LaTeO (I4/mmm)

LaTeO was derived from LaSO (I4/mmm) by replacing S by Te.

Method
VASP relaxed the cell in r2SCAN, with PBE PAW potentials (O, Te, La), a 520 eV cutoff, Gaussian smearing of 0.02 eV. That geometry also served for the hybrid HSE06 (VASP).

Computing times, on virtual CPUs of a shared AMD EPYC server
Method | k-points | One run
r2SCAN (VASP) | 6×6×6 | 11 min on 1 CPU
SCAN (VASP) | 6×6×6 | 5.2 min on 1 CPU
PBEsol0 (VASP) | 3×3×3 | 9.8 min on 1 CPU
HSE06 (VASP) | 3×3×3 | 8.7 min on 1 CPU
One run is the wall time to compute the 6-atom cell from scratch, at fixed geometry with those k-points, plus any analysis of its bands, orbitals and charges, which differs between methods.

Spin-orbit coupling is left out of the properties listed below, though the crystal holds Te. For the thermal conductivity, force constants were fitted to randomly displaced supercells, with k-meshes of their own, for the phonons' Boltzmann equation with three-phonon, four-phonon and isotope scattering. The crystal is perfect, ordered and at its 0 K volume, and conduction and scattering by electrons are left out. With r2SCAN or PBEsol, half of about 90 measured crystals came within a fifth and nine in ten within a factor of 2, not counting the softest and most anharmonic, for which no value is given. Where no program gave Born charges under r2SCAN, PBEsol's were used, which in eleven tests changed a value by up to 4%.

Structure
data_LaTeO
_symmetry_space_group_name_H-M 'I4/mmm'
_symmetry_Int_Tables_number 139
_cell_length_a 4.235
_cell_length_b 4.235
_cell_length_c 17.091
_cell_angle_alpha 90
_cell_angle_beta 90
_cell_angle_gamma 90
loop_
_atom_site_label
_atom_site_fract_x
_atom_site_fract_y
_atom_site_fract_z
O1 0 0.5 0.25
Te1 0 0 0.4201
La1 0 0 0.181

Properties
Property | Method and value
Band gap (eV) | r2SCAN gives 0.65, HSE06 gives 1.22
Formation energy (eV/atom) | r2SCAN gives −2.723
Volume per atom (Å³) | r2SCAN gives 25.55
Mean lattice thermal conductivity at 300 K (W/(m K)) | r2SCAN gives 5.86

In r2SCAN the gap is direct; the valence edge is mainly Te p; the conduction edge is mainly Te p. The hybrid PBEsol0 in the program VASP disagrees on the band gap, giving 1.87 eV. PBEsol in the program VASP disagrees on the band gap, giving 0.28 eV.

Stability
At 0 K, r2SCAN finds no imaginary vibration at the zone centre, though the machine-learned potential PET-OMAD-S+D3(BJ) finds a vibration that is very soft or unstable.